Relaxed structures: Re2Al

In Re2Al, one Re atom in 18 was replaced by Ti or Mn. All runs used one cell of 27 atoms, in which the atoms and the lattice relaxed.

Ti substituting for Re in Re2Al (I4/mmm), 1 in 18, relaxed in PBEsol (VASP):
{"group": "I4mm", "cell": {"a": 9.027, "c": 9.404}, "sites": [["Al", "2a", 0, 0, 0.6583], ["Al", "8c", 0.1685, 0.1685, 0.1685], ["Al", "8d", 0, 0.3327, 0.6652], ["Re", "2a", 0, 0, 0.0008], ["Re", "8c", 0.164, 0.164, 0.8337], ["Re", "8c", 0.1696, 0.1696, 0.4935], ["Re", "8d", 0, 0.3312, 0.9985], ["Re", "8d", 0, 0.3372, 0.3387], ["Ti", "2a", 0, 0, 0.3484]]}

Mn substituting for Re in Re2Al (I4/mmm), 1 in 18, relaxed in PBEsol (VASP):
{"group": "I4mm", "cell": {"a": 8.886, "c": 9.556}, "sites": [["Al", "2a", 0, 0, 0.6647], ["Al", "8c", 0.1643, 0.1643, 0.1698], ["Al", "8d", 0, 0.3329, 0.6658], ["Mn", "2a", 0, 0, 0.3391], ["Re", "2a", 0, 0, 0.9985], ["Re", "8c", 0.1654, 0.1654, 0.4948], ["Re", "8c", 0.1664, 0.1664, 0.8343], ["Re", "8d", 0, 0.3322, 0.9983], ["Re", "8d", 0, 0.3334, 0.3364]]}
